Relaxed structures: La4InTe3

In La4InTe3, one In atom in 4 was replaced by Zn, Ga or Pb. All runs used one cell of 32 atoms, in which the atoms and the lattice relaxed.

La4InTe3 (I4/mmm), relaxed in PBEsol:
{"group": "I4/mmm", "cell": {"a": 6.408, "c": 12.841}, "sites": [["In", "2a", 0, 0, 0], ["La", "4c", 0, 0.5, 0], ["La", "4e", 0, 0, 0.2507], ["Te", "2b", 0, 0, 0.5], ["Te", "4d", 0, 0.5, 0.25]]}

La4InTe3 (I4/mmm), relaxed in HSE06:
{"group": "I4/mmm", "cell": {"a": 6.486, "c": 13.013}, "sites": [["In", "2a", 0, 0, 0], ["La", "4c", 0, 0.5, 0], ["La", "4e", 0, 0, 0.2483], ["Te", "2b", 0, 0, 0.5], ["Te", "4d", 0, 0.5, 0.25]]}

La4InTe3 (I4/mmm), relaxed in HISS:
{"group": "I4/mmm", "cell": {"a": 6.496, "c": 13.038}, "sites": [["In", "2a", 0, 0, 0], ["La", "4c", 0, 0.5, 0], ["La", "4e", 0, 0, 0.2475], ["Te", "2b", 0, 0, 0.5], ["Te", "4d", 0, 0.5, 0.25]]}

Zn substituting for In in La4InTe3 (I4/mmm), 1 in 4, relaxed in r2SCAN:
{"group": "I4/mmm", "cell": {"a": 9.196, "c": 26.063}, "sites": [["In", "2b", 0, 0, 0.5], ["In", "4d", 0, 0.5, 0.25], ["La", "4e", 0, 0, 0.1211], ["La", "4e", 0, 0, 0.3756], ["La", "8f", 0.25, 0.25, 0.25], ["La", "8g", 0, 0.5, 0.1258], ["La", "8h", 0.246, 0.246, 0], ["Te", "4c", 0, 0.5, 0], ["Te", "4e", 0, 0, 0.2483], ["Te", "16m", 0.25, 0.25, 0.3751], ["Zn", "2a", 0, 0, 0]]}

Zn substituting for In in La4InTe3 (I4/mmm), 1 in 4, relaxed in PBEsol:
{"group": "I4/mmm", "cell": {"a": 9.04, "c": 25.593}, "sites": [["In", "2b", 0, 0, 0.5], ["In", "4d", 0, 0.5, 0.25], ["La", "4e", 0, 0, 0.1228], ["La", "4e", 0, 0, 0.374], ["La", "8f", 0.25, 0.25, 0.25], ["La", "8g", 0, 0.5, 0.1244], ["La", "8h", 0.2464, 0.2464, 0], ["Te", "4c", 0, 0.5, 0], ["Te", "4e", 0, 0, 0.2483], ["Te", "16m", 0.25, 0.25, 0.1249], ["Zn", "2a", 0, 0, 0]]}

Zn substituting for In in La4InTe3 (I4/mmm), 1 in 4, relaxed in HSE06:
{"group": "I4/mmm", "cell": {"a": 9.155, "c": 25.93}, "sites": [["In", "2b", 0, 0, 0.5], ["In", "4d", 0, 0.5, 0.25], ["La", "4e", 0, 0, 0.1222], ["La", "4e", 0, 0, 0.3752], ["La", "8f", 0.25, 0.25, 0.25], ["La", "8g", 0, 0.5, 0.1256], ["La", "8h", 0.2471, 0.2471, 0], ["Te", "4c", 0, 0.5, 0], ["Te", "4e", 0, 0, 0.2485], ["Te", "16m", 0.25, 0.25, 0.3751], ["Zn", "2a", 0, 0, 0]]}

Zn substituting for In in La4InTe3 (I4/mmm), 1 in 4, relaxed in HISS:
{"group": "I4/mmm", "cell": {"a": 9.167, "c": 25.98}, "sites": [["In", "2b", 0, 0, 0.5], ["In", "4d", 0, 0.5, 0.25], ["La", "4e", 0, 0, 0.1218], ["La", "4e", 0, 0, 0.3756], ["La", "8f", 0.25, 0.25, 0.25], ["La", "8g", 0, 0.5, 0.126], ["La", "8h", 0.2471, 0.2471, 0], ["Te", "4c", 0, 0.5, 0], ["Te", "4e", 0, 0, 0.2486], ["Te", "16m", 0.25, 0.25, 0.3751], ["Zn", "2a", 0, 0, 0]]}

Ga substituting for In in La4InTe3 (I4/mmm), 1 in 4, relaxed in r2SCAN:
{"group": "I4/mmm", "cell": {"a": 9.195, "c": 26.099}, "sites": [["Ga", "2a", 0, 0, 0], ["In", "2b", 0, 0, 0.5], ["In", "4d", 0, 0.5, 0.25], ["La", "4e", 0, 0, 0.1197], ["La", "4e", 0, 0, 0.3759], ["La", "8f", 0.25, 0.25, 0.25], ["La", "8g", 0, 0.5, 0.1259], ["La", "8h", 0.2439, 0.2439, 0], ["Te", "4c", 0, 0.5, 0], ["Te", "4e", 0, 0, 0.2485], ["Te", "16m", 0.25, 0.25, 0.1249]]}

Ga substituting for In in La4InTe3 (I4/mmm), 1 in 4, relaxed in PBEsol:
{"group": "I4/mmm", "cell": {"a": 9.04, "c": 25.623}, "sites": [["Ga", "2a", 0, 0, 0], ["In", "2b", 0, 0, 0.5], ["In", "4d", 0, 0.5, 0.25], ["La", "4e", 0, 0, 0.1214], ["La", "4e", 0, 0, 0.374], ["La", "8f", 0.25, 0.25, 0.25], ["La", "8g", 0, 0.5, 0.1245], ["La", "8h", 0.2439, 0.2439, 0], ["Te", "4c", 0, 0.5, 0], ["Te", "4e", 0, 0, 0.2483], ["Te", "16m", 0.25, 0.25, 0.375]]}

Ga substituting for In in La4InTe3 (I4/mmm), 1 in 4, relaxed in HSE06:
{"group": "I4/mmm", "cell": {"a": 9.15, "c": 25.965}, "sites": [["Ga", "2a", 0, 0, 0], ["In", "2b", 0, 0, 0.5], ["In", "4d", 0, 0.5, 0.25], ["La", "4e", 0, 0, 0.1202], ["La", "4e", 0, 0, 0.3755], ["La", "8f", 0.25, 0.25, 0.25], ["La", "8g", 0, 0.5, 0.1256], ["La", "8h", 0.2441, 0.2441, 0], ["Te", "4c", 0, 0.5, 0], ["Te", "4e", 0, 0, 0.2485], ["Te", "16m", 0.25, 0.25, 0.1249]]}

Ga substituting for In in La4InTe3 (I4/mmm), 1 in 4, relaxed in HISS:
{"group": "I4/mmm", "cell": {"a": 9.163, "c": 26.015}, "sites": [["Ga", "2a", 0, 0, 0], ["In", "2b", 0, 0, 0.5], ["In", "4d", 0, 0.5, 0.25], ["La", "4e", 0, 0, 0.1197], ["La", "4e", 0, 0, 0.376], ["La", "8f", 0.25, 0.25, 0.25], ["La", "8g", 0, 0.5, 0.1261], ["La", "8h", 0.2441, 0.2441, 0], ["Te", "4c", 0, 0.5, 0], ["Te", "4e", 0, 0, 0.2486], ["Te", "16m", 0.25, 0.25, 0.1249]]}

Pb substituting for In in La4InTe3 (I4/mmm), 1 in 4, relaxed in r2SCAN:
{"group": "I4/mmm", "cell": {"a": 9.224, "c": 26.177}, "sites": [["In", "2b", 0, 0, 0.5], ["In", "4d", 0, 0.5, 0.25], ["La", "4e", 0, 0, 0.1241], ["La", "4e", 0, 0, 0.3765], ["La", "8f", 0.25, 0.25, 0.25], ["La", "8g", 0, 0.5, 0.1264], ["La", "8h", 0.2486, 0.2486, 0.5], ["Pb", "2a", 0, 0, 0], ["Te", "4c", 0, 0.5, 0], ["Te", "4e", 0, 0, 0.2504], ["Te", "16m", 0.2497, 0.2497, 0.1249]]}

Pb substituting for In in La4InTe3 (I4/mmm), 1 in 4, relaxed in PBEsol:
{"group": "I4/mmm", "cell": {"a": 9.067, "c": 25.706}, "sites": [["In", "2b", 0, 0, 0.5], ["In", "4d", 0, 0.5, 0.25], ["La", "4e", 0, 0, 0.1255], ["La", "4e", 0, 0, 0.3749], ["La", "8f", 0.25, 0.25, 0.25], ["La", "8g", 0, 0.5, 0.1248], ["La", "8h", 0.2492, 0.2492, 0.5], ["Pb", "2a", 0, 0, 0], ["Te", "4c", 0, 0.5, 0], ["Te", "4e", 0, 0, 0.2504], ["Te", "16m", 0.2499, 0.2499, 0.125]]}

Pb substituting for In in La4InTe3 (I4/mmm), 1 in 4, relaxed in HSE06:
{"group": "I4/mmm", "cell": {"a": 9.177, "c": 26.044}, "sites": [["In", "2b", 0, 0, 0.5], ["In", "4d", 0, 0.5, 0.25], ["La", "4e", 0, 0, 0.1242], ["La", "4e", 0, 0, 0.3762], ["La", "8f", 0.25, 0.25, 0.25], ["La", "8g", 0, 0.5, 0.1262], ["La", "8h", 0.2487, 0.2487, 0.5], ["Pb", "2a", 0, 0, 0], ["Te", "4c", 0, 0.5, 0], ["Te", "4e", 0, 0, 0.2504], ["Te", "16m", 0.2497, 0.2497, 0.1249]]}

Pb substituting for In in La4InTe3 (I4/mmm), 1 in 4, relaxed in HISS:
{"group": "I4/mmm", "cell": {"a": 9.19, "c": 26.093}, "sites": [["In", "2b", 0, 0, 0.5], ["In", "4d", 0, 0.5, 0.25], ["La", "4e", 0, 0, 0.1238], ["La", "4e", 0, 0, 0.3767], ["La", "8f", 0.25, 0.25, 0.25], ["La", "8g", 0, 0.5, 0.1266], ["La", "8h", 0.2485, 0.2485, 0.5], ["Pb", "2a", 0, 0, 0], ["Te", "4c", 0, 0.5, 0], ["Te", "4e", 0, 0, 0.2503], ["Te", "16m", 0.2497, 0.2497, 0.1249]]}
